Crystal record: VPt2Te6 (P-3m1)

This crystal was built from VPt2S6 (P-3m1; itself made from PtS2 by substitution) by replacing S by Te.

How was it computed?
The geometry is from r2SCAN+D3(BJ) (VASP, 500 eV cutoff) under symmetry constraints. Values from rev-vdW-DF2 (VASP) follow a separate relaxation.

Computing times, on virtual CPUs of a shared Intel Xeon server
Method | k-points | One run
r2SCAN+D3(BJ) (VASP) | 9×9×2 | not given
r2SCAN+D3(BJ) (GPAW) | 9×9×2 | 3.6 min on 8 CPUs
rev-vdW-DF2 (VASP) | 9×9×2 | not given
TM (VASP) | 9×9×2 | not given
TPSS (VASP) | 9×9×2 | not given
HSEsol (VASP) | 5×5×1 | not given
PBEsol+DMFT (w2dynamics) | 10×10×2 | not given
One run is the wall time to compute the 9-atom cell from scratch, at fixed geometry with those k-points, plus any analysis of its bands, orbitals and charges, which differs between methods. DMFT's k-points and times are for primitive cells, which can have fewer atoms, and one run covers its bands and all the iterations of its loop.

A machine-learned potential finds that this structure, once disturbed, distorts and gains at least 6 meV per atom. r2SCAN+D3(BJ) tends to overstate a metal's moments. The density of states is a broadened average over interpolated bands, and can be 20% or more from the value at the Fermi level itself. The spins were started parallel, and another order may lie lower.

Where are the atoms?
The crystal is trigonal (P-3m1). Its primitive cell in JSON:
{"lattice_angstrom": [[3.9891, 0.0, 0.0], [-1.9945, 3.4547, 0.0], [0.0, 0.0, 16.4915]], "species": ["Te", "Te", "Te", "Te", "Te", "Te", "V", "Pt", "Pt"], "fractional": [[0.6667, 0.3333, 0.9083], [0.3333, 0.6667, 0.7463], [0.6667, 0.3333, 0.2537], [0.3333, 0.6667, 0.0917], [0.6667, 0.3333, 0.5791], [0.3333, 0.6667, 0.4209], [0.0, 0.0, 0.0], [0.0, 0.0, 0.6617], [0.0, 0.0, 0.3383]]}

What does the calculation predict?
Formation energy (eV/atom): r2SCAN+D3(BJ) gives −0.438, rev-vdW-DF2 gives −0.334
Spin moment per atom (μB): r2SCAN+D3(BJ) gives 0.20, rev-vdW-DF2 gives 0.18
Volume per atom (Å³): r2SCAN+D3(BJ) gives 25.25, rev-vdW-DF2 gives 25.55
Density of states at E_F (states/eV per atom): r2SCAN+D3(BJ) gives 0.47, rev-vdW-DF2 gives 0.52

It has no band gap in r2SCAN+D3(BJ), and the states at the Fermi level are mainly V d and Te p. The hybrid HSE06+D3(BJ) in the program VASP has no result, as it failed a test of convergence. Dynamical mean-field theory (PBEsol+DMFT in w2dynamics; U = 4.9 eV and J = 0.64 eV on V d; a static U of 2 eV on Te p) describes the paramagnet at 600 K. Such results depend on U and J, and some true Mott insulators stay metals. The paramagnet is a metal whose carriers scatter strongly off the large moments of V, so no mass enhancement is given. It has unscreened d moments of up to 2.3 μB.